Computed properties of In3BAs4 (Imm2)

This crystal was derived from Al3BN4 (Imm2; itself made from AlN by substitution) by replacing Al by In, then replacing N by As.

How was it computed?
VASP relaxed the cell in r2SCAN, with PBE PAW potentials (B, As, In_d), a 520 eV cutoff, Gaussian smearing of 0.1 eV. A copy was also relaxed with PBEsol (VASP) and the machine-learned potential PET-MAD-S 1.6.

Computing times, on virtual CPUs of a shared Intel Xeon server
Method | k-points | One run
r2SCAN (VASP) | 11×11×11 | not given
r2SCAN (GPAW) | 11×11×11 | 37 min on 8 CPUs
PBEsol (VASP) | 11×11×11 | not given
TASK (VASP) | 11×11×11 | not given
PET-MAD-S 1.6 | n/a | under 1 s on 1 CPU
One run is the wall time to compute the 8-atom cell from scratch, at fixed geometry with those k-points, plus any analysis of its bands, orbitals and charges, which differs between methods.

A machine-learned potential finds that this structure, once disturbed, distorts and gains at least 6 meV per atom. The density of states is a broadened average over interpolated bands, and can be 20% or more from the value at the Fermi level itself.

Where are the atoms?
The crystal is orthorhombic (Imm2). Its primitive cell in extended XYZ format, in Å:
8
Lattice="-1.9856 6.1676 4.1786 1.9856 -6.1676 4.1786 1.9856 6.1676 -4.1786" pbc="T T T"
B 1.986 0 1.27
As 1.986 3.651 1.16
As 0 0 2.318
As 0 2.517 5.339
As 0 6.168 3.558
In 0 2.737 2.651
In 0 0 6.124
In 1.986 3.431 -1.527

What does the calculation predict?
Method | Formation energy (eV/atom) | Volume per atom (Å³) | Density of states at E_F (states/eV per atom)
r2SCAN | 0.107 | 25.59 | 0.09
PBEsol | 0.248 | 25.04 | 0.17
PET-MAD-S 1.6 | 0.109 | 25.33 | n/a

It has no band gap in r2SCAN, and the states at the Fermi level are mainly As p. The tight-binding model GFN1-xTB has no result, as it relaxes the crystal to another structure.

What is known of its stability?
At 0 K, PET-MAD-S 1.6 finds it unstable, with imaginary vibration at the zone centre (down to 58i cm⁻¹). In r2SCAN it is unstable against its elements.